Na3AgNiO3 (Cc)

The starting structure is that of Na4FeO3 (Cc), with Fe replaced by Ni, and the Na on one of its sites replaced by Ag.

VASP relaxed the atoms and the lattice in PBE+U, with PBE PAW potentials (O, Na_pv, Ni_pv, Ag), a 520 eV cutoff, Gaussian smearing of 0.05 eV, U = 6.2 eV on Ni d and 5×5×3 k-points along the computed cell's own vectors. r2SCAN was run once at that geometry, with no U, from the same starting spins. The spins are collinear and spin–orbit coupling is left out, so no moment has an orbital part. An atom's moment is the part within a sphere round it, so the atoms' moments needn't add up to the cell's. In a test, such moments on V to Ni lay typically 0.2 to 0.4 μB from measured ordered moments. In a test, a search of spin orders like the one below ended with antiparallel spins for three in four known antiferromagnets, and with parallel ones for seven in eight ferromagnets.

Computing times, on virtual CPUs of a shared Intel Xeon server
Method | k-points | Work | Runs | Total CPU time
PBE+U (VASP) | 5×5×3 | 1 cell of 16 atoms, relaxed | 6 | 5.8 h
r2SCAN (VASP) | 5×5×3 | 1 cell of 16 atoms, fixed geometry | 1 | 77 min
A total includes any relaxation, mostly from another method's geometry, and further runs for band edges, spin states, other properties or references, whose cells and meshes can differ.

The atoms moved far, or the cell changed much in shape, as it relaxed. So its bonds may not be those of the starting structure. The PBE+U formation energy is against the pure elements, each relaxed by the same method but with no U on Ni. It includes the fitted corrections of Wang et al. (2021) that the Materials Project uses: −0.687 eV for each O and −2.541 eV for each Ni. In a test on known compounds, such values lay typically 0.05 eV per atom from measured enthalpies, and over 0.18 in one case of ten. It doesn't show whether the crystal is stable against other compounds.

Net spin moment of the 16-atom cell: PBE+U gives 4.00 μB, r2SCAN gives 4.00 μB
Formation energy: PBE+U gives −1.154 eV/atom
Volume: PBE+U gives 15.40 Å³ per atom

In PBE+U the state given has parallel spins, and a gap at the computed k-points. Its spins started with sizes of 3 μB on Ni. The crystal was first relaxed from a start with parallel spins, and one other pattern of signs was then tried at that geometry. The first state is the one given. The other had antiparallel spins that cancel, and lay within 1 meV per atom of Ni of it, above or below. So small a difference leaves the true order open. The relaxation kept the symmetry of the atoms and their starting spins. Any distortions of under 0.02 Å were then averaged out.

The crystal is monoclinic (Cc). Its 16-atom cell in fractional coordinates:
a, b, c = 6.381, 6.381, 8.268 Å; α, β, γ = 107.19°, 107.19°, 50.76°
O 0.9388 0.963 0.8359
O 0.3293 0.302 0.6051
O 0.302 0.3293 0.1051
O 0.963 0.9388 0.3359
O 0.5598 0.6505 0.2251
O 0.6505 0.5598 0.7251
Na 0.3478 0.8833 0.9687
Na 0.7397 0.1379 0.0817
Na 0.8833 0.3478 0.4687
Na 0.0656 0.5266 0.8425
Na 0.5266 0.0656 0.3425
Na 0.1379 0.7397 0.5817
Ni 0.6581 0.2648 0.7325
Ni 0.2648 0.6581 0.2325
Ag 0.9279 0.4862 0.1601
Ag 0.4862 0.9279 0.6601

Spin moments in μB, in the same order of atoms:
PBE+U: 0.11 0.09 0.09 0.11 0.07 0.07 0.00 0.00 0.00 0.00 0.00 0.00 1.64 1.64 0.03 0.03
r2SCAN: 0.21 0.14 0.14 0.21 0.12 0.12 0.00 0.00 0.00 0.00 0.00 0.00 1.46 1.46 0.04 0.04